Relaxed structures: MgZnTe2

One point defect at a time was put into MgZnTe2: Mg vacancy; Zn vacancy; Te-on-Zn antisite. The perfect cell has 36 atoms. Its lattice was held, and the atoms relaxed.

A neutral Mg vacancy in MgZnTe2 (P3m1), 36-atom cell, relaxed in PBEsol (VASP):
{"group": "R3m", "cell": {"a": 13.2, "c": 21.907}, "sites": [["Mg", "3a", 0, 0, 0.2228], ["Mg", "3a", 0, 0, 0.553], ["Mg", "18c", 0.0029, 0.3269, 0.888], ["Te", "3a", 0, 0, 0.095], ["Te", "3a", 0, 0, 0.4252], ["Te", "3a", 0, 0, 0.7687], ["Te", "9b", 0.0962, 0.1925, 0.9322], ["Te", "9b", 0.1084, 0.5542, 0.9343], ["Te", "9b", 0.1104, 0.5552, 0.2676], ["Te", "18c", 0.0018, 0.3337, 0.7589], ["Zn", "9b", 0.1064, 0.2128, 0.7216], ["Zn", "9b", 0.1094, 0.5547, 0.0552], ["Zn", "9b", 0.1102, 0.2203, 0.0507]]}

A neutral Zn vacancy in MgZnTe2 (P3m1), 36-atom cell, relaxed in PBEsol (VASP):
{"group": "R3m", "cell": {"a": 13.2, "c": 21.907}, "sites": [["Mg", "9b", 0.2088, 0.1044, 0.6671], ["Mg", "9b", 0.2212, 0.4424, 0.6628], ["Mg", "9b", 0.2222, 0.1111, 0.3303], ["Te", "3a", 0, 0, 0.0438], ["Te", "3a", 0, 0, 0.3782], ["Te", "3a", 0, 0, 0.7289], ["Te", "9b", 0.2213, 0.1106, 0.5379], ["Te", "9b", 0.2213, 0.1107, 0.869], ["Te", "9b", 0.222, 0.444, 0.8691], ["Te", "18c", 0.0016, 0.3339, 0.3784], ["Zn", "3a", 0, 0, 0.1639], ["Zn", "3a", 0, 0, 0.4985], ["Zn", "18c", 0.0031, 0.3339, 0.4989]]}

A neutral Te-on-Zn antisite in MgZnTe2 (P3m1), 36-atom cell, relaxed in PBEsol (VASP):
{"group": "R3m", "cell": {"a": 13.2, "c": 21.907}, "sites": [["Mg", "9b", 0.2122, 0.1061, 0.661], ["Mg", "9b", 0.2205, 0.1103, 0.0012], ["Mg", "9b", 0.2212, 0.4423, 0.9981], ["Te", "3a", 0, 0, 0.0508], ["Te", "3a", 0, 0, 0.3751], ["Te", "3a", 0, 0, 0.7114], ["Te", "3a", 0, 0, 0.8744], ["Te", "9b", 0.2046, 0.4091, 0.542], ["Te", "9b", 0.2215, 0.443, 0.8706], ["Te", "9b", 0.222, 0.111, 0.5337], ["Te", "18c", 0.0037, 0.3349, 0.376], ["Zn", "3a", 0, 0, 0.1692], ["Zn", "3a", 0, 0, 0.4949], ["Zn", "18c", 0.0039, 0.329, 0.161]]}
